Relaxed structures: ZrAsBr

Sheets with different numbers of (0001) layers were taken from layered ZrAsBr, stacked as in the bulk. Each sheet stands free in vacuum, and its atoms and in-plane lattice relaxed.

ZrAsBr (P3m1), relaxed in PBE+D3(BJ) (GPAW):
{"group": "P3m1", "cell": {"a": 3.763, "c": 6.183}, "sites": [["As", "1a", 0, 0, 0.747], ["Br", "1c", "2/3", "1/3", 0.2758], ["Zr", "1b", "1/3", "2/3", 0.9772]]}

A sheet of ZrAsBr (P3m1), 1 layer, relaxed in PBE+D3(BJ) (GPAW):
3
Lattice="3.7793 0 0 -1.8896 3.273 0 0 0 16.2729" pbc="T T F"
As 0 0 6.503
Zr 0 2.182 7.911
Br 1.89 1.091 9.785

A sheet of ZrAsBr (P3m1), 2 layers, relaxed in PBE+D3(BJ) (GPAW):
6
Lattice="3.7693 0 0 -1.8846 3.2643 0 0 0 22.4683" pbc="T T F"
As 0 0 6.478
Zr 0 2.176 7.892
Br 1.885 1.088 9.757
As 0 0 12.717
Zr 0 2.176 14.133
Br 1.885 1.088 16.006

A sheet of ZrAsBr (P3m1), 3 layers, relaxed in PBE+D3(BJ) (GPAW):
9
Lattice="3.7658 0 0 -1.8829 3.2613 0 0 0 28.6636" pbc="T T F"
As 0 0 6.463
Zr 0 2.174 7.879
Br 1.883 1.087 9.745
As 0 0 12.694
Zr 0 2.174 14.113
Br 1.883 1.087 15.974
As 0 0 18.924
Zr 0 2.174 20.344
Br 1.883 1.087 22.217
